Relaxed structures: CdO

In CdO, one Cd atom in 18 was replaced by Al or La. All runs used one cell of 36 atoms, in which the atoms and the lattice relaxed.

Al substituting for Cd in CdO (P63mc), 1 in 18, relaxed in PBEsol (VASP):
{"group": "R3m", "cell": {"a": 10.775, "c": 17.081}, "sites": [["Al", "3a", 0, 0, 0.2792], ["Cd", "3a", 0, 0, 0.6119], ["Cd", "3a", 0, 0, 0.9409], ["Cd", "9b", 0.1087, 0.2174, 0.4419], ["Cd", "9b", 0.109, 0.218, 0.1139], ["Cd", "9b", 0.1093, 0.5547, 0.4423], ["Cd", "18c", 0.0009, 0.3295, 0.2768], ["O", "3a", 0, 0, 0.0698], ["O", "3a", 0, 0, 0.3849], ["O", "3a", 0, 0, 0.7397], ["O", "9b", 0.0922, 0.1844, 0.2463], ["O", "9b", 0.1083, 0.5541, 0.571], ["O", "9b", 0.1104, 0.5552, 0.2377], ["O", "18c", 0.0037, 0.3341, 0.0726]]}

La substituting for Cd in CdO (P63mc), 1 in 18, relaxed in PBEsol (VASP):
{"group": "R3m", "cell": {"a": 11.087, "c": 16.656}, "sites": [["Cd", "3a", 0, 0, 0.2812], ["Cd", "3a", 0, 0, 0.6183], ["Cd", "9b", 0.0991, 0.5495, 0.4327], ["Cd", "9b", 0.1096, 0.2193, 0.1057], ["Cd", "9b", 0.1103, 0.2206, 0.4485], ["Cd", "18c", 0.0041, 0.3291, 0.274], ["La", "3a", 0, 0, 0.9218], ["O", "3a", 0, 0, 0.0621], ["O", "3a", 0, 0, 0.414], ["O", "3a", 0, 0, 0.7588], ["O", "9b", 0.0983, 0.5491, 0.5697], ["O", "9b", 0.1079, 0.2157, 0.2379], ["O", "9b", 0.1109, 0.2218, 0.5838], ["O", "18c", 0.0057, 0.3378, 0.0745]]}
